Relaxed structures: HfN

Films of HfN were cut with (001) or (110) faces. Each has the bulk's composition, and bare surfaces. The in-plane lattice was held at the bulk's, and all atoms relaxed.

The (001) surface of HfN (Fm-3m), 13.6 Å film, relaxed in PBE (Quantum ESPRESSO):
12
Lattice="3.2126 0 0 0 3.2126 0 0 0 24.3361" pbc="T T F"
N 1.606 1.606 6.41
Hf 0 0 6.614
N 0 0 8.735
Hf 1.606 1.606 8.787
Hf 0 0 10.981
N 1.606 1.606 11.089
N 0 0 13.247
Hf 1.606 1.606 13.355
Hf 0 0 15.549
N 1.606 1.606 15.601
Hf 1.606 1.606 17.722
N 0 0 17.926

The (110) surface of HfN (Fm-3m), 12.8 Å film, relaxed in PBE (Quantum ESPRESSO):
16
Lattice="3.2126 0 0 0 4.5433 0 0 0 24.2222" pbc="T T F"
Hf 1.606 0 6.571
N 1.606 2.272 6.591
N 0 0 8.049
Hf 0 2.272 8.007
Hf 1.606 0 9.692
N 1.606 2.272 9.719
N 0 0 11.317
Hf 0 2.272 11.313
Hf 1.606 0 12.909
N 1.606 2.272 12.905
N 0 0 14.504
Hf 0 2.272 14.53
Hf 1.606 0 16.215
N 1.606 2.272 16.173
N 0 0 17.632
Hf 0 2.272 17.651
